Relaxed structures: ZrO2

Hydrostatic pressure was applied to ZrO2. The atoms and the lattice relaxed at each pressure.

ZrO2 (P42/nmc), relaxed in PBEsol (Quantum ESPRESSO):
{"group": "P4_2/nmc", "origin": 2, "cell": {"a": 3.585, "c": 5.178}, "sites": [["O", "4d", 0.25, 0.25, 0.0486], ["Zr", "2b", 0.25, 0.75, 0.75]]}

ZrO2 (P42/nmc), at 2.5 GPa, relaxed in PBEsol (Quantum ESPRESSO):
{"group": "P4_2/nmc", "origin": 2, "cell": {"a": 3.573, "c": 5.146}, "sites": [["O", "4d", 0.25, 0.25, 0.0455], ["Zr", "2b", 0.25, 0.75, 0.75]]}

ZrO2 (P42/nmc), at 2.5 GPa, relaxed in PBE (VASP):
{"group": "P4_2/nmc", "origin": 2, "cell": {"a": 3.608, "c": 5.236}, "sites": [["O", "4d", 0.25, 0.25, 0.0527], ["Zr", "2b", 0.25, 0.75, 0.75]]}

ZrO2 (P42/nmc), at 2.5 GPa, relaxed in LDA (SIESTA):
{"group": "P4_2/nmc", "origin": 2, "cell": {"a": 3.554, "c": 5.089}, "sites": [["O", "4d", 0.25, 0.25, 0.0385], ["Zr", "2b", 0.25, 0.75, 0.75]]}

ZrO2 (P42/nmc), at 5 GPa, relaxed in PBEsol (Quantum ESPRESSO):
{"group": "P4_2/nmc", "origin": 2, "cell": {"a": 3.561, "c": 5.116}, "sites": [["O", "4d", 0.25, 0.25, 0.0426], ["Zr", "2b", 0.25, 0.75, 0.75]]}

ZrO2 (P42/nmc), at 5 GPa, relaxed in PBE (VASP):
{"group": "P4_2/nmc", "origin": 2, "cell": {"a": 3.596, "c": 5.2}, "sites": [["O", "4d", 0.25, 0.25, 0.0495], ["Zr", "2b", 0.25, 0.75, 0.75]]}

ZrO2 (P42/nmc), at 5 GPa, relaxed in LDA (SIESTA):
{"group": "P4_2/nmc", "origin": 2, "cell": {"a": 3.544, "c": 5.064}, "sites": [["O", "4d", 0.25, 0.25, 0.0357], ["Zr", "2b", 0.25, 0.75, 0.75]]}

ZrO2 (P42/nmc), at 7.5 GPa, relaxed in PBEsol (Quantum ESPRESSO):
{"group": "P4_2/nmc", "origin": 2, "cell": {"a": 3.55, "c": 5.09}, "sites": [["O", "4d", 0.25, 0.25, 0.0399], ["Zr", "2b", 0.25, 0.75, 0.75]]}

ZrO2 (P42/nmc), at 7.5 GPa, relaxed in PBE (VASP):
{"group": "P4_2/nmc", "origin": 2, "cell": {"a": 3.584, "c": 5.167}, "sites": [["O", "4d", 0.25, 0.25, 0.0465], ["Zr", "2b", 0.25, 0.75, 0.75]]}

ZrO2 (P42/nmc), at 7.5 GPa, relaxed in LDA (SIESTA):
{"group": "P4_2/nmc", "origin": 2, "cell": {"a": 3.533, "c": 5.042}, "sites": [["O", "4d", 0.25, 0.25, 0.0333], ["Zr", "2b", 0.25, 0.75, 0.75]]}
